Cs4N3Cl3 (Cm)

Cs4N3Cl3 was modelled from Cs4P3Cl3 (Cm; itself made from Cs2Se3 by substitution) by replacing P by N.

How was it computed?
The geometry is from PBEsol (VASP, 520 eV cutoff) under symmetry constraints.

Computing times, on virtual CPUs of a shared server
Method | k-points | One run
PBEsol (VASP) | 5×5×4 | 2.9 min on 2 CPUs
One run is the wall time to compute the 10-atom cell from scratch, at fixed geometry with those k-points, plus any analysis of its bands, orbitals and charges, which differs between methods.

A machine-learned potential finds that this structure, once disturbed, distorts and gains at least 32 meV per atom.

What does the calculation predict?
Property | PBEsol
Band gap (eV) | 2.33
Formation energy (eV/atom) | −0.923
Volume per atom (Å³) | 35.83

In PBEsol the gap is nearly direct; the valence edge is mainly N p; the conduction edge is mainly N p. Local-orbital LDA in the program SIESTA has no result, as its relaxation didn't settle in 14 steps. The machine-learned potential PET-OMat-S has no result, as it relaxes the parent to another structure.

Where are the atoms?
data_Cs4N3Cl3
_symmetry_space_group_name_H-M 'Cm'
_symmetry_Int_Tables_number 8
_cell_length_a 9.095
_cell_length_b 8.82
_cell_length_c 9.228
_cell_angle_alpha 90
_cell_angle_beta 104.54
_cell_angle_gamma 90
loop_
_atom_site_label
_atom_site_fract_x
_atom_site_fract_y
_atom_site_fract_z
N1 0.2957 0.4018 0.394
N2 0.7685 0 0.2856
Cl1 0.1565 0.2491 0.8358
Cl2 0.2622 0 0.2637
Cs1 0.4513 0 0.0041
Cs2 0.5635 0 0.5457
Cs3 0.1048 0 0.5452
Cs4 0.9453 0 0.9939